Al2SSeTe (P1)

This crystal was built from Ga2SSeTe (Cm; itself made from Ga2Se3 by substitution) by replacing Ga by Al, then rearranging the S and Te atoms into a pattern of space group P1.

VASP relaxed the cell in r2SCAN, with PBE PAW potentials (Al, S, Se, Te), a 450 eV cutoff, Gaussian smearing of 0.02 eV. That geometry also served for the hybrid HSE06 (VASP).

Computing times, on virtual CPUs of a shared Intel Xeon server
Method | k-points | One run
r2SCAN (VASP) | 4×4×3 | not given
MS2 (GPAW) | 4×4×3 | 13 min on 8 CPUs
TASK (VASP) | 4×4×3 | not given
HSE06 (VASP) | 2×2×2 | not given
r2SCAN50 (VASP) | 2×2×2 | not given
One run is the wall time to compute the 15-atom cell from scratch, at fixed geometry with those k-points, plus any analysis of its bands, orbitals and charges, which differs between methods.

Spin-orbit coupling is left out of the properties listed below, though the crystal holds Te. The formation energy's elemental references include the S8 molecule. Optical values are for the mean permittivity over polarisations, from direct transitions, broadened by 0.1 eV or more, and lack excitons, local fields and phonons. They have a k-mesh of their own (6×6×4), which can leave them a few per cent off. For HSE06 they come from the transitions of r2SCAN, all moved by the difference between the direct gaps, which can jump by a few tenths of an eV where that gap changes its k-point or its bands. The onset of absorption is not the band gap. In tests on known crystals, it was typically 23% too low in PBEsol and 8% too low in r2SCAN, but 9% too high with the hybrid HSE06.

The crystal is triclinic (P1). Its primitive cell in extended XYZ format, in Å:
15
Lattice="4.0862 1.9557 5.2088 -2.477 -3.9494 5.2247 6.5177 -5.8558 0.028" pbc="T T T"
S 6.504 -3.915 4.847
S 4.055 -3.944 10.156
S 2.729 0.003 3.021
Te -0.136 -2.017 4.653
Te 7.041 -5.915 8.264
Te 3.161 -3.959 2.981
Al 8.782 -4.057 4.432
Al 2.248 -5.849 4.593
Al 2.473 -1.852 4.37
Al 5.637 -5.726 6.048
Al 5.85 -1.971 5.955
Al -0.828 -4.082 6.172
Se 5.857 -5.96 1.247
Se 3.388 -5.755 6.612
Se 3.584 -1.919 6.405

Band gap (eV): r2SCAN gives 2.03, HSE06 gives 2.52
Formation energy (eV/atom): r2SCAN gives −0.900
Volume per atom (Å³): r2SCAN gives 26.73
Onset of strong absorption (10 per μm), in eV: r2SCAN gives 3.54, HSE06 gives 3.98

In r2SCAN the gap is direct in this ordered cell; the valence edge is mainly Se p. r2SCAN50 typically makes a semiconductor's gap 2.2 eV too wide. The hybrid r2SCAN50 in the program VASP disagrees on the band gap, giving 4.83 eV.

At 0 K, PBEsol in the program VASP finds no imaginary vibration at the zone centre.